Relaxed structures: PtGe2

Films of PtGe2 with (001) faces were cut to different thicknesses. Each has the bulk's composition, and bare surfaces. The in-plane lattice was held at the bulk's, and all atoms relaxed.

The (001) surface of PtGe2 (Pnnm), 4.4 Å film, relaxed in r2SCAN (VASP):
9
Lattice="5.7616 0 0 0 6.2151 0 0 0 15.9193" pbc="T T F"
Pt 2.881 3.108 6.447
Ge 1.939 0.845 6.562
Ge 3.823 5.37 6.562
Pt 0 0 7.96
Ge 4.675 2.304 7.96
Ge 1.087 3.911 7.96
Ge 1.939 0.845 9.357
Ge 3.823 5.37 9.357
Pt 2.881 3.108 9.472

The (001) surface of PtGe2 (Pnnm), 5.8 Å film, relaxed in r2SCAN (VASP):
12
Lattice="5.7616 0 0 0 6.2151 0 0 0 17.3789" pbc="T T F"
Pt 2.881 3.108 6.599
Ge 1.957 0.884 6.717
Ge 3.805 5.331 6.717
Ge 4.82 2.277 7.823
Ge 0.941 3.938 7.823
Pt 0 0 7.89
Pt 2.881 3.108 9.489
Ge 1.939 0.83 9.556
Ge 3.822 5.385 9.556
Ge 4.837 2.224 10.662
Ge 0.924 3.991 10.662
Pt 0 0 10.779

The (001) surface of PtGe2 (Pnnm), 7.3 Å film, relaxed in r2SCAN (VASP):
15
Lattice="5.7616 0 0 0 6.2151 0 0 0 18.8385" pbc="T T F"
Ge 1.918 0.881 6.574
Pt 2.881 3.108 6.555
Ge 3.843 5.334 6.574
Pt 0 0 7.901
Ge 4.784 2.294 7.893
Ge 0.977 3.921 7.893
Ge 1.919 0.794 9.419
Pt 2.881 3.108 9.419
Ge 3.843 5.421 9.419
Pt 0 0 10.937
Ge 4.784 2.294 10.946
Ge 0.977 3.921 10.946
Ge 1.918 0.881 12.264
Pt 2.881 3.108 12.284
Ge 3.843 5.334 12.264
